Monoclinic Cd2PbO4 from first principles

Cd2PbO4 was modelled from Cd2SnO4 (C2/m) by replacing Sn by Hf, then replacing Hf by Pb.

We optimised the atoms and lattice with plane-wave r2SCAN in our DFT code, keeping the symmetry. We then ran the hybrid HSE06 (VASP) and the hybrid HISS+SOC (our DFT code) on the result. For comparison we relaxed it with PBEsol (our DFT code).

Computing times, on virtual CPUs of a shared AMD EPYC server
Method | k-points | One run
r2SCAN (our DFT code) | 8×5×8 | 55 s on 1 CPU
PBEsol (our DFT code) | 8×5×8 | 40 s on 1 CPU
r2SCAN+rVV10 (our DFT code) | 8×5×8 | 30 s on 1 CPU
MVS (VASP) | 8×5×8 | not given
HSE06 (VASP) | 4×3×4 | not given
HISS+SOC (our DFT code) | 4×3×4 | 2.9 min on 2 CPUs
One run is the wall time to compute the 7-atom cell from scratch, at fixed geometry with those k-points, plus any analysis of its bands, orbitals and charges, which differs between methods.

HISS is a doubly range-separated hybrid on PBE, with exact exchange only at middle range.

The crystal is monoclinic (C2/m). Its primitive cell in POSCAR format:
Cd2PbO4
1.0
-3.4145 0 0
0 -2.4507 5.1561
1.7072 5.6828 -0.0056
O Cd Pb
4 2 1
Direct
0.1269 0.4006 0.2539
0.8731 0.5994 0.7461
0.3759 0.0234 0.7518
0.6241 0.9766 0.2482
0.3145 0.331 0.629
0.6855 0.669 0.371
0 0 0

Cd has 4 O at 2.15 to 2.33 Å; Pb has 6 O at 2.11 to 2.25 Å.

At 0 K, r2SCAN finds no imaginary vibration at the zone centre, though the machine-learned potential MACE-MPA-0+D3(BJ) finds it unstable against strain.

Property | Method and value
Band gap (eV) | r2SCAN gives 0.49, HSE06 gives 1.19, PBEsol gives 0.31, HISS+SOC gives 1.95
Formation energy (eV/atom) | r2SCAN gives −1.109, PBEsol gives −0.975
Volume per atom (Å³) | r2SCAN gives 14.29, PBEsol gives 14.30
Bulk modulus (GPa) | PBEsol gives 72
Harmonic-mean electron mass (m_e) | r2SCAN gives 0.314, PBEsol gives 0.833
Harmonic-mean hole mass (m_e) | r2SCAN gives 1.35, PBEsol gives 1.14
Shear modulus (GPa) | PBEsol gives 22

In r2SCAN the gap is indirect; the valence edge is mainly O p.

A sample of this composition has been made, with a cell that fits Pbam (Keester et al., 1970).